Relaxed structures: Cd2Zn6S5Se3

One point defect at a time was put into Cd2Zn6S5Se3: S-on-Se antisite (next to 4 Cd); Zn interstitial. The perfect cell has 48 atoms. Its lattice was held, and the atoms relaxed.

Cd2Zn6S5Se3 (P3m1), relaxed in r2SCAN+rVV10:
{"group": "P3m1", "cell": {"a": 3.931, "c": 26.074}, "sites": [["Cd", "1a", 0, 0, 0.4889], ["Cd", "1c", "2/3", "1/3", 0.6357], ["S", "1a", 0, 0, 0.0911], ["S", "1b", "1/3", "2/3", 0.4498], ["S", "1b", "1/3", "2/3", 0.8584], ["S", "1c", "2/3", "1/3", 0.334], ["S", "1c", "2/3", "1/3", 0.9748], ["Se", "1a", 0, 0, 0.589], ["Se", "1b", "1/3", "2/3", 0.2117], ["Se", "1c", "2/3", "1/3", 0.7358], ["Zn", "1a", 0, 0, 0.002], ["Zn", "1b", "1/3", "2/3", 0.1182], ["Zn", "1b", "1/3", "2/3", 0.361], ["Zn", "1b", "1/3", "2/3", 0.7693], ["Zn", "1c", "2/3", "1/3", 0.245], ["Zn", "1c", "2/3", "1/3", 0.8856]]}

A neutral S-on-Se antisite (next to 4 Cd) in Cd2Zn6S5Se3 (P3m1), 48-atom cell, relaxed in r2SCAN:
{"group": "P31m", "cell": {"a": 6.842, "c": 26.166}, "sites": [["Cd", "1a", 0, 0, 0.4939], ["Cd", "2b", "1/3", "2/3", 0.4885], ["Cd", "3c", 0, 0.675, 0.6338], ["S", "1a", 0, 0, 0.0911], ["S", "1a", 0, 0, 0.5904], ["S", "2b", "1/3", "2/3", 0.0911], ["S", "3c", 0, 0.3289, 0.4513], ["S", "3c", 0, 0.3335, 0.8574], ["S", "3c", 0, 0.6657, 0.3349], ["S", "3c", 0, 0.6667, 0.9742], ["Se", "2b", "1/3", "2/3", 0.5891], ["Se", "3c", 0, 0.3331, 0.2122], ["Se", "3c", 0, 0.6672, 0.7345], ["Zn", "1a", 0, 0, 0.0018], ["Zn", "2b", "1/3", "2/3", 0.0018], ["Zn", "3c", 0, 0.3317, 0.3623], ["Zn", "3c", 0, 0.3333, 0.1185], ["Zn", "3c", 0, 0.3333, 0.7681], ["Zn", "3c", 0, 0.6664, 0.2457], ["Zn", "3c", 0, 0.6667, 0.8849]]}

A neutral S-on-Se antisite (next to 4 Cd) in Cd2Zn6S5Se3 (P3m1), 48-atom cell, relaxed in PBEsol:
{"group": "P31m", "cell": {"a": 6.796, "c": 25.982}, "sites": [["Cd", "1a", 0, 0, 0.494], ["Cd", "2b", "1/3", "2/3", 0.4887], ["Cd", "3c", 0, 0.6754, 0.6336], ["S", "1a", 0, 0, 0.0911], ["S", "1a", 0, 0, 0.5903], ["S", "2b", "1/3", "2/3", 0.0911], ["S", "3c", 0, 0.3288, 0.4517], ["S", "3c", 0, 0.3335, 0.8573], ["S", "3c", 0, 0.6657, 0.3353], ["S", "3c", 0, 0.6667, 0.9742], ["Se", "2b", "1/3", "2/3", 0.5891], ["Se", "3c", 0, 0.3331, 0.2123], ["Se", "3c", 0, 0.6672, 0.7341], ["Zn", "1a", 0, 0, 0.0016], ["Zn", "2b", "1/3", "2/3", 0.0016], ["Zn", "3c", 0, 0.3318, 0.3625], ["Zn", "3c", 0, 0.3333, 0.1183], ["Zn", "3c", 0, 0.3333, 0.7679], ["Zn", "3c", 0, 0.6663, 0.2459], ["Zn", "3c", 0, 0.6667, 0.8847]]}

A neutral S-on-Se antisite (next to 4 Cd) in Cd2Zn6S5Se3 (P3m1), 48-atom cell, relaxed in r2SCAN+rVV10:
{"group": "P31m", "cell": {"a": 6.808, "c": 26.074}, "sites": [["Cd", "1a", 0, 0, 0.4942], ["Cd", "2b", "1/3", "2/3", 0.4885], ["Cd", "3c", 0, 0.6747, 0.634], ["S", "1a", 0, 0, 0.0911], ["S", "1a", 0, 0, 0.5905], ["S", "2b", "1/3", "2/3", 0.0911], ["S", "3c", 0, 0.3284, 0.4511], ["S", "3c", 0, 0.3335, 0.8575], ["S", "3c", 0, 0.6656, 0.3348], ["S", "3c", 0, 0.6667, 0.9743], ["Se", "2b", "1/3", "2/3", 0.5889], ["Se", "3c", 0, 0.3331, 0.2121], ["Se", "3c", 0, 0.6671, 0.7345], ["Zn", "1a", 0, 0, 0.0018], ["Zn", "2b", "1/3", "2/3", 0.0018], ["Zn", "3c", 0, 0.3316, 0.3622], ["Zn", "3c", 0, 0.3333, 0.1184], ["Zn", "3c", 0, 0.3333, 0.7683], ["Zn", "3c", 0, 0.6663, 0.2456], ["Zn", "3c", 0, 0.6667, 0.885]]}

A neutral Zn interstitial in Cd2Zn6S5Se3 (P3m1), 48-atom cell, relaxed in r2SCAN (doubtful: the cells may differ in a second way, such as a distortion that only some of them made, so their differences needn't come from the stated change):
49
Lattice="0 6.8421 0 -5.9254 -3.4211 0 0 0 26.1656" pbc="T T T"
Zn -3.971 -0.035 0.018
Zn -1.996 3.387 0.018
Zn -0.021 6.808 0.018
S -3.844 -0.11 2.365
S -5.818 3.313 2.365
S -1.867 3.314 2.365
Zn -5.805 -1.258 3.069
Zn -3.828 2.163 3.064
Zn -1.854 5.586 3.069
Se -5.641 -1.352 5.532
Se -3.662 2.068 5.524
Se -1.689 5.491 5.532
Zn -5.62 0.922 6.39
Zn -1.674 0.92 6.389
Zn -3.649 4.336 6.39
S -5.475 0.852 8.725
S -3.515 4.246 8.725
S -1.529 0.836 8.77
Zn -5.382 -1.374 9.485
Zn -3.555 2.006 9.537
Zn -1.541 5.279 9.485
Zn -1.316 0.713 11.357
S -5.312 -1.571 11.819
S -3.254 1.832 11.846
S -1.336 5.316 11.819
Cd -3.306 -0.549 13.385
Cd -5.114 2.906 13.405
Cd -1.218 3.067 13.385
Se -1.163 0.625 15.126
Se -5.114 0.624 15.189
Se -3.138 4.047 15.189
Cd -5.13 -1.673 16.646
Cd -3.1 1.743 16.648
Cd -1.156 5.209 16.646
Se -4.257 -2.154 19.17
Se -2.284 1.272 19.182
Se -0.304 4.694 19.17
Zn -2.269 -1.021 20.084
Zn -4.25 2.407 20.09
Zn -0.291 2.406 20.084
S -2.157 -1.083 22.422
S -4.131 2.338 22.427
S -0.181 2.339 22.422
Zn -4.121 -2.229 23.13
Zn -2.145 1.192 23.13
Zn -0.171 4.613 23.13
S -2.011 1.115 25.476
S -3.987 4.536 25.476
S -0.036 4.536 25.476

A neutral Zn interstitial in Cd2Zn6S5Se3 (P3m1), 48-atom cell, relaxed in PBEsol (doubtful: the cells may differ in a second way, such as a distortion that only some of them made, so their differences needn't come from the stated change):
49
Lattice="0 6.7958 0 -5.8853 -3.3979 0 0 0 25.9819" pbc="T T T"
Zn -3.951 -0.031 0.014
Zn -1.989 3.368 0.014
Zn -0.028 6.766 0.015
S -3.82 -0.107 2.348
S -5.782 3.292 2.348
S -1.858 3.292 2.348
Zn -5.769 -1.246 3.046
Zn -3.807 2.152 3.041
Zn -1.846 5.55 3.046
Se -5.599 -1.342 5.496
Se -3.639 2.055 5.489
Se -1.677 5.451 5.496
Zn -1.663 0.914 6.346
Zn -5.582 0.915 6.361
Zn -3.623 4.307 6.361
S -5.435 0.844 8.684
S -1.516 0.829 8.712
S -3.489 4.215 8.684
Zn -5.355 -1.374 9.434
Zn -1.528 5.256 9.434
Zn -3.518 1.985 9.483
Zn -1.28 0.693 11.29
S -5.239 -1.566 11.763
S -3.217 1.811 11.786
S -1.303 5.251 11.763
Cd -3.252 -0.543 13.287
Cd -5.072 2.882 13.302
Cd -1.196 3.018 13.287
Se -1.14 0.612 15.009
Se -5.062 0.612 15.074
Se -3.101 4.008 15.074
Cd -5.078 -1.668 16.515
Cd -3.066 1.724 16.518
Cd -1.134 5.163 16.515
Se -4.25 -2.128 19.023
Se -2.29 1.276 19.032
Se -0.323 4.675 19.023
Zn -2.275 -1.001 19.933
Zn -4.242 2.403 19.942
Zn -0.31 2.402 19.933
S -2.155 -1.068 22.257
S -4.115 2.33 22.264
S -0.193 2.331 22.257
Zn -4.106 -2.206 22.961
Zn -2.143 1.191 22.961
Zn -0.183 4.59 22.961
S -3.965 -2.287 25.293
S -2.003 1.11 25.293
S -0.042 4.508 25.293

A neutral Zn interstitial in Cd2Zn6S5Se3 (P3m1), 48-atom cell, relaxed in r2SCAN+rVV10 (doubtful: the cells may differ in a second way, such as a distortion that only some of them made, so their differences needn't come from the stated change):
49
Lattice="0 6.8084 0 -5.8962 -3.4042 0 0 0 26.074" pbc="T T T"
Zn -3.901 -0.064 0.01
Zn -5.866 3.341 0.011
Zn -1.935 3.341 0.01
S -3.799 -0.124 2.354
S -5.762 3.281 2.354
S -1.832 3.282 2.354
Zn -5.755 -1.265 3.055
Zn -3.786 2.14 3.051
Zn -1.822 5.547 3.055
Se -5.621 -1.341 5.513
Se -3.651 2.062 5.507
Se -1.689 5.469 5.513
Zn -5.605 0.924 6.372
Zn -1.677 0.922 6.375
Zn -3.643 4.323 6.372
S -5.489 0.868 8.702
S -3.537 4.25 8.702
S -1.561 0.855 8.75
Zn -5.4 -1.348 9.466
Zn -3.586 2.024 9.508
Zn -1.573 5.281 9.466
Zn -1.386 0.754 11.337
S -5.351 -1.518 11.796
S -3.323 1.872 11.817
S -1.401 5.324 11.796
Cd -3.371 -0.482 13.367
Cd -5.184 2.947 13.379
Cd -1.308 3.091 13.367
Se -5.197 0.686 15.132
Se -1.271 0.688 15.054
Se -3.233 4.088 15.132
Cd -5.223 -1.6 16.624
Cd -3.2 1.801 16.626
Cd -1.266 5.254 16.624
Se -4.13 -2.204 19.063
Se -2.166 1.204 19.073
Se -0.197 4.609 19.063
Zn -2.156 -1.077 19.998
Zn -4.128 2.337 20.004
Zn -0.186 2.336 19.998
S -2.064 -1.124 22.331
S -4.029 2.28 22.336
S -0.099 2.28 22.331
Zn -4.022 -2.263 23.036
Zn -2.056 1.141 23.037
Zn -0.092 4.545 23.036
S -5.877 1.077 25.378
S -1.946 1.077 25.38
S -3.912 4.482 25.378
